Relaxed structures: WCr4

In WCr4, every Cr atom was replaced by V or Mn. Each began in the structure of WCr4, and the atoms and the lattice relaxed within its symmetry.

WCr4 (I4/m), relaxed in PBEsol (GPAW):
{"group": "I4/m", "cell": {"a": 6.477, "c": 2.902}, "sites": [["Cr", "8h", 0.0999, 0.6934, 0.5], ["W", "2a", 0, 0, 0]]}

WV4 (I4/m), relaxed in PBEsol (GPAW):
{"group": "I4/m", "cell": {"a": 6.714, "c": 3.012}, "sites": [["V", "8h", 0.0984, 0.6977, 0.5], ["W", "2a", 0, 0, 0]]}

WMn4 (I4/m), spin-polarized, relaxed in PBEsol (GPAW):
{"group": "I4/m", "cell": {"a": 6.198, "c": 3.074}, "sites": [["Mn", "8h", 0.0988, 0.6913, 0.5], ["W", "2a", 0, 0, 0]]}

WV4 (I4/m), held on the lattice of WCr4, relaxed in r2SCAN (VASP):
{"group": "I4/m", "cell": {"a": 6.497, "c": 2.91}, "sites": [["V", "8h", 0.0994, 0.6955, 0.5], ["W", "2a", 0, 0, 0]]}

WV4 (I4/m), held on the lattice of WCr4, relaxed in PBEsol (GPAW):
{"group": "I4/m", "cell": {"a": 6.477, "c": 2.902}, "sites": [["V", "8h", 0.0999, 0.6955, 0.5], ["W", "2a", 0, 0, 0]]}
